Relaxed structures: HfZrSi2O8

The amount of Al in HfZrSi2O8 was varied, by putting it in place of one Si atom (site 1 of 2) in cells of 48 and 24 atoms. In each cell the atoms and the lattice relaxed.

Al substituting for Si (site 1 of 2) in HfZrSi2O8 (I-4m2), 12.5% Al, spin-polarized, relaxed in PBE (GPAW):
{"group": "I-42m", "cell": {"a": 9.441, "c": 12.134}, "sites": [["Al", "2a", 0, 0, 0], ["Hf", "4c", 0, 0.5, 0], ["Hf", "4e", 0, 0, 0.2505], ["O", "8i", 0.0925, 0.0925, 0.4097], ["O", "8i", 0.0953, 0.0953, 0.9001], ["O", "8i", 0.1578, 0.1578, 0.2149], ["O", "8i", 0.1581, 0.1581, 0.7107], ["O", "16j", 0.0905, 0.407, 0.3406], ["O", "16j", 0.1552, 0.3405, 0.0329], ["Si", "2b", 0, 0, 0.5], ["Si", "4d", 0, 0.5, 0.25], ["Si", "8i", 0.2487, 0.2487, 0.1226], ["Zr", "8i", 0.248, 0.248, 0.8719]]}

Al substituting for Si (site 1 of 2) in HfZrSi2O8 (I-4m2), 25% Al, relaxed in PBE (GPAW):
{"group": "P-4m2", "cell": {"a": 6.678, "c": 6.11}, "sites": [["Al", "1d", 0, 0, 0.5], ["Hf", "1a", 0, 0, 0], ["Hf", "1c", 0.5, 0.5, 0.5], ["O", "4j", 0, 0.1917, 0.3016], ["O", "4j", 0, 0.3161, 0.919], ["O", "4k", 0.1858, 0.5, 0.5626], ["O", "4k", 0.3167, 0.5, 0.18], ["Si", "1b", 0.5, 0.5, 0], ["Si", "2g", 0, 0.5, 0.7397], ["Zr", "2g", 0, 0.5, 0.2375]]}
